HfPoSe4 (P2/m)

This crystal was modelled from HfTeSe4 (P2/m) by replacing Te by Po.

Method
r2SCAN+rVV10: meta-GGA DFT (our DFT code), gave the structure
HSE06: hybrid DFT (our DFT code), at the r2SCAN+rVV10 geometry
rVV10: plane-wave DFT (our DFT code), relaxed for itself
RPA@r2SCAN: random-phase approximation (VASP), at the r2SCAN+rVV10 geometry

Computing times, on virtual CPUs of a shared AMD EPYC server
Method | k-points | One run
r2SCAN+rVV10 (our DFT code) | 6×10×6 | 98 s on 2 CPUs
r2SCAN+rVV10 (VASP) | 6×10×6 | not given
rVV10 (our DFT code) | 6×10×6 | 75 s on 2 CPUs
LAK (VASP) | 6×10×6 | not given
TASK (VASP) | 6×10×6 | not given
RS-DDH (VASP) | 4×6×3 | not given
HSE06 (our DFT code) | 6×10×6 | 89 s on 16 CPUs
RPA@r2SCAN (VASP) | n/a | not given
One run is the wall time to compute the 6-atom cell from scratch, at fixed geometry with those k-points, plus any analysis of its bands, orbitals and charges, which differs between methods. One run of RS-DDH (VASP) leaves out the run for its permittivity. The RPA's time for a cell covers about twenty starts of its program, on the primitive cell and several k-meshes, which count as one run.

The RPA's numerical error is about 5 meV per atom in a crystal with a clear gap and 15 in one without, or at times three times that, so it doesn't resolve smaller differences. Spin-orbit coupling splits the 6p bands of Po by 2 eV or more, so the gaps, masses and densities of states of a method without it are rough.

Structure
{"space_group": "P2/m (No. 10)", "abc_angstrom": [6.2, 3.885, 6.88], "angles": [90, 90.8, 90], "sites": [["Se", "2m", 0.2621, 0, 0.3142], ["Se", "2n", 0.7494, 0.5, 0.1497], ["Po", "1f", 0, 0.5, 0.5], ["Hf", "1a", 0, 0, 0]]}

Hf has 6 Se at 2.69 to 2.70 Å; Po has 6 Se at 2.85 Å.

Properties
Property | Method and value
Band gap (eV) | r2SCAN+rVV10 gives 1.38, HSE06 gives 1.70, rVV10 gives 0.92
Formation energy (eV/atom) | r2SCAN+rVV10 gives −0.811, rVV10 gives −0.650, RPA@r2SCAN gives −0.771
Volume per atom (Å³) | r2SCAN+rVV10 gives 27.62, rVV10 gives 28.27
Harmonic-mean hole mass (m_e) | r2SCAN+rVV10 gives 0.39, rVV10 gives 0.33
Highest TO phonon at Γ (cm⁻¹) | rVV10 gives 194

In r2SCAN+rVV10 the gap is direct; the valence edge is mainly Se p; the conduction edge is mainly Hf d and Po p.

Stability
At 0 K, rVV10 finds no imaginary vibration at the zone centre.